CoPdZrSi2 (F222)

CoPdZrSi2 was modelled from Co2ZrSi2 (I4/mmm) by replacing 50% of the Co by Pd in an ordered pattern, then rearranging the Co and Pd atoms into a pattern of space group F222.

Method
Our DFT code relaxed the cell in r2SCAN, with our DFT code's soft PAW datasets, plane waves to 500 eV, Gaussian smearing of 0.1 eV. That geometry also served for the hybrid HSE06 (our DFT code). A copy was also relaxed with PBEsol (our DFT code).

Computing times, on virtual CPUs of a shared AMD EPYC server
Method | k-points | One run
r2SCAN (our DFT code) | 7×7×7 | 4.2 min on 1 CPU
r2SCAN (VASP) | 7×7×7 | not given
PBEsol (our DFT code) | 7×7×7 | 2.8 min on 1 CPU
r2SCAN (our DFT code, second run) | 7×7×7 | 3.2 min on 1 CPU
HSE06 (our DFT code) | 7×7×7 | 2.6 min on 16 CPUs
One run is the wall time to compute the 15-atom cell from scratch, at fixed geometry with those k-points, plus any analysis of its bands, orbitals and charges, which differs between methods.

The properties listed below are for a state with no moment on Co. HSE06 tends to make a metal's bands too wide and its moments too large, so a GGA is often nearer to measurement. The density of states is a broadened average over interpolated bands, and can be 20% or more from the value at the Fermi level itself. The k-mesh alone can make changes of about 3% in the density of states, so its trend here is hardly resolved.

Structure
{"space_group": "F222 (No. 22)", "abc_angstrom": [5.39, 9.984, 16.163], "angles": [90, 90, 90], "sites": [["Si", "16k", 0.0229, 0.1156, 0.1668], ["Si", "8f", 0, 0.3852, 0], ["Co", "8h", 0.25, 0.25, 0.0847], ["Pd", "4d", 0.25, 0.25, 0.75], ["Pd", "8h", 0.25, 0.25, 0.5822], ["Co", "4c", 0.25, 0.25, 0.25], ["Zr", "8g", 0, 0, 0.3334], ["Zr", "4a", 0, 0, 0]]}

Properties
Method | Formation energy (eV/atom) | Volume per atom (Å³) | Density of states within 0.4 eV of E_F (states/eV per atom)
r2SCAN | −0.744 | 14.50 | 0.58
HSE06 | n/a | n/a | 0.40
PBEsol | −0.845 | 14.30 | 0.62

It has no band gap in r2SCAN, and the states at the Fermi level are mainly Co d and Zr d. It has none in HSE06 either.

Stability
At 0 K, the machine-learned potential PET-OMat-S finds no imaginary vibration in a supercell of 60 atoms. In r2SCAN another ordering, of space group C2, lies 4 meV/atom lower.